Relaxed structures: V2O3

In V2O3, one V atom in 16 was replaced by Ag, In or W. All runs used one cell of 40 atoms, in which the atoms and the lattice relaxed.

Ag substituting for V in V2O3 (R-3c), 1 in 16, spin-polarized, relaxed in r2SCAN:
{"group": "R3", "cell": {"a": 10.022, "c": 13.942}, "sites": [["Ag", "3a", 0, 0, 0.6279], ["O", "9b", 0.004, 0.1668, 0.3333], ["O", "9b", 0.004, 0.1553, 0.997], ["O", "9b", 0.01, 0.8312, 0.8282], ["O", "9b", 0.0131, 0.337, 0.8362], ["O", "9b", 0.016, 0.677, 0.3325], ["O", "9b", 0.1354, 0.4532, 0.3374], ["O", "9b", 0.1655, 0.6755, 0.8315], ["O", "9b", 0.1697, 0.1623, 0.4921], ["V", "3a", 0, 0, 0.0937], ["V", "3a", 0, 0, 0.4072], ["V", "3a", 0, 0, 0.8977], ["V", "9b", 0.0037, 0.5038, 0.9032], ["V", "9b", 0.0137, 0.5037, 0.1009], ["V", "9b", 0.162, 0.8268, 0.9303], ["V", "9b", 0.1643, 0.3379, 0.7354]]}

Ag substituting for V in V2O3 (R-3c), 1 in 16, spin-polarized, relaxed in PBEsol (doubtful):
{"group": "R3", "cell": {"a": 9.698, "c": 14.107}, "sites": [["Ag", "3a", 0, 0, 0.3663], ["O", "9b", 0.0013, 0.1637, 0.085], ["O", "9b", 0.0049, 0.1619, 0.7478], ["O", "9b", 0.0052, 0.8309, 0.5809], ["O", "9b", 0.0065, 0.3341, 0.5834], ["O", "9b", 0.0068, 0.67, 0.0812], ["O", "9b", 0.1345, 0.4603, 0.0869], ["O", "9b", 0.1671, 0.1626, 0.9164], ["O", "9b", 0.1679, 0.6799, 0.9102], ["V", "3a", 0, 0, 0.1645], ["V", "3a", 0, 0, 0.655], ["V", "3a", 0, 0, 0.8371], ["V", "9b", 0.0089, 0.5018, 0.6599], ["V", "9b", 0.0105, 0.5077, 0.8435], ["V", "9b", 0.1678, 0.8302, 0.673], ["V", "9b", 0.1701, 0.341, 0.4909]]}

Ag substituting for V in V2O3 (R-3c), 1 in 16, spin-polarized, relaxed in r2SCAN+rVV10:
{"group": "R3", "cell": {"a": 10.001, "c": 13.897}, "sites": [["Ag", "3a", 0, 0, 0.3791], ["O", "9b", 0.0038, 0.1665, 0.0833], ["O", "9b", 0.0039, 0.1554, 0.7467], ["O", "9b", 0.0096, 0.831, 0.578], ["O", "9b", 0.0134, 0.3371, 0.5861], ["O", "9b", 0.0158, 0.6768, 0.0827], ["O", "9b", 0.1348, 0.453, 0.087], ["O", "9b", 0.1656, 0.6754, 0.5813], ["O", "9b", 0.1698, 0.1621, 0.2425], ["V", "3a", 0, 0, 0.1577], ["V", "3a", 0, 0, 0.6476], ["V", "3a", 0, 0, 0.8436], ["V", "9b", 0.0038, 0.5037, 0.6532], ["V", "9b", 0.0137, 0.5036, 0.851], ["V", "9b", 0.1619, 0.8268, 0.6803], ["V", "9b", 0.1647, 0.338, 0.4853]]}

In substituting for V in V2O3 (R-3c), 1 in 16, spin-polarized, relaxed in r2SCAN:
{"group": "R3", "cell": {"a": 10.025, "c": 14.017}, "sites": [["In", "3a", 0, 0, 0.3614], ["O", "9b", 0.002, 0.1557, 0.7462], ["O", "9b", 0.0073, 0.1711, 0.0847], ["O", "9b", 0.0121, 0.6783, 0.0827], ["O", "9b", 0.0127, 0.3366, 0.5844], ["O", "9b", 0.0128, 0.8326, 0.5796], ["O", "9b", 0.1519, 0.4699, 0.0863], ["O", "9b", 0.1625, 0.1567, 0.2502], ["O", "9b", 0.1694, 0.6771, 0.581], ["V", "3a", 0, 0, 0.1551], ["V", "3a", 0, 0, 0.648], ["V", "3a", 0, 0, 0.8422], ["V", "9b", 0.0073, 0.5042, 0.8502], ["V", "9b", 0.0111, 0.5051, 0.6534], ["V", "9b", 0.1659, 0.8292, 0.68], ["V", "9b", 0.1688, 0.3408, 0.4859]]}

In substituting for V in V2O3 (R-3c), 1 in 16, spin-polarized, relaxed in PBEsol (doubtful):
{"group": "R3", "cell": {"a": 9.699, "c": 14.192}, "sites": [["In", "3a", 0, 0, 0.6109], ["O", "9b", 0.0011, 0.6616, 0.001], ["O", "9b", 0.0013, 0.1633, 0.3358], ["O", "9b", 0.0035, 0.1629, 0.9947], ["O", "9b", 0.0067, 0.8305, 0.8306], ["O", "9b", 0.0082, 0.3361, 0.8314], ["O", "9b", 0.1465, 0.4694, 0.3365], ["O", "9b", 0.1653, 0.1602, 0.1652], ["O", "9b", 0.1696, 0.1575, 0.5013], ["V", "3a", 0, 0, 0.084], ["V", "3a", 0, 0, 0.4129], ["V", "3a", 0, 0, 0.9033], ["V", "9b", 0.0103, 0.5083, 0.0946], ["V", "9b", 0.0188, 0.5074, 0.9096], ["V", "9b", 0.1689, 0.8293, 0.9223], ["V", "9b", 0.1724, 0.3453, 0.7401]]}

In substituting for V in V2O3 (R-3c), 1 in 16, spin-polarized, relaxed in r2SCAN+rVV10:
{"group": "R3", "cell": {"a": 10.001, "c": 13.979}, "sites": [["In", "3a", 0, 0, 0.612], ["O", "9b", 0.0021, 0.156, 0.996], ["O", "9b", 0.0069, 0.1707, 0.3347], ["O", "9b", 0.012, 0.6781, 0.3327], ["O", "9b", 0.0124, 0.3366, 0.8344], ["O", "9b", 0.0125, 0.8325, 0.8293], ["O", "9b", 0.1515, 0.4696, 0.3363], ["O", "9b", 0.1627, 0.1567, 0.5004], ["O", "9b", 0.1694, 0.6769, 0.8309], ["V", "3a", 0, 0, 0.092], ["V", "3a", 0, 0, 0.4055], ["V", "3a", 0, 0, 0.8979], ["V", "9b", 0.0077, 0.5044, 0.1002], ["V", "9b", 0.0111, 0.5051, 0.9035], ["V", "9b", 0.1658, 0.8291, 0.9299], ["V", "9b", 0.1689, 0.3411, 0.7359]]}

W substituting for V in V2O3 (R-3c), 1 in 16, spin-polarized, relaxed in r2SCAN (doubtful):
{"group": "R3", "cell": {"a": 9.881, "c": 14.195}, "sites": [["O", "9b", 0.0007, 0.1554, 0.7535], ["O", "9b", 0.0009, 0.3423, 0.2501], ["O", "9b", 0.0044, 0.8419, 0.2429], ["O", "9b", 0.0088, 0.8349, 0.5853], ["O", "9b", 0.0121, 0.1813, 0.0815], ["O", "9b", 0.0124, 0.6763, 0.083], ["O", "9b", 0.1639, 0.6766, 0.5864], ["O", "9b", 0.1648, 0.4948, 0.0842], ["V", "3a", 0, 0, 0.147], ["V", "3a", 0, 0, 0.6572], ["V", "3a", 0, 0, 0.8527], ["V", "9b", 0.0022, 0.4998, 0.3475], ["V", "9b", 0.1635, 0.8287, 0.4903], ["V", "9b", 0.1694, 0.3414, 0.1768], ["V", "9b", 0.1707, 0.3447, 0.9869], ["W", "3a", 0, 0, 0.3376]]}

W substituting for V in V2O3 (R-3c), 1 in 16, spin-polarized, relaxed in PBEsol (doubtful):
{"group": "R3", "cell": {"a": 9.533, "c": 14.405}, "sites": [["O", "9b", 0.0006, 0.3371, 0.5007], ["O", "9b", 0.0018, 0.1629, 0.0012], ["O", "9b", 0.0032, 0.1712, 0.6692], ["O", "9b", 0.0033, 0.8367, 0.4953], ["O", "9b", 0.0041, 0.8338, 0.8337], ["O", "9b", 0.0052, 0.1733, 0.3323], ["O", "9b", 0.0067, 0.67, 0.3329], ["O", "9b", 0.1646, 0.6677, 0.8349], ["V", "3a", 0, 0, 0.0913], ["V", "3a", 0, 0, 0.4041], ["V", "3a", 0, 0, 0.9114], ["V", "9b", 0.0004, 0.5014, 0.59], ["V", "9b", 0.1683, 0.8286, 0.7461], ["V", "9b", 0.1686, 0.3379, 0.4221], ["V", "9b", 0.1692, 0.3402, 0.2434], ["W", "3a", 0, 0, 0.5874]]}

W substituting for V in V2O3 (R-3c), 1 in 16, spin-polarized, relaxed in r2SCAN+rVV10:
{"group": "R3", "cell": {"a": 9.872, "c": 14.144}, "sites": [["O", "9b", 0.0014, 0.3427, 0.2499], ["O", "9b", 0.0032, 0.8411, 0.2437], ["O", "9b", 0.0098, 0.834, 0.5847], ["O", "9b", 0.0118, 0.1804, 0.0818], ["O", "9b", 0.0123, 0.6775, 0.082], ["O", "9b", 0.1565, 0.0011, 0.7531], ["O", "9b", 0.164, 0.4948, 0.0855], ["O", "9b", 0.1647, 0.6757, 0.586], ["V", "3a", 0, 0, 0.1483], ["V", "3a", 0, 0, 0.6567], ["V", "3a", 0, 0, 0.851], ["V", "9b", 0.0014, 0.4982, 0.3474], ["V", "9b", 0.1632, 0.8271, 0.4899], ["V", "9b", 0.1695, 0.3395, 0.1773], ["V", "9b", 0.1699, 0.3444, 0.9873], ["W", "3a", 0, 0, 0.3388]]}
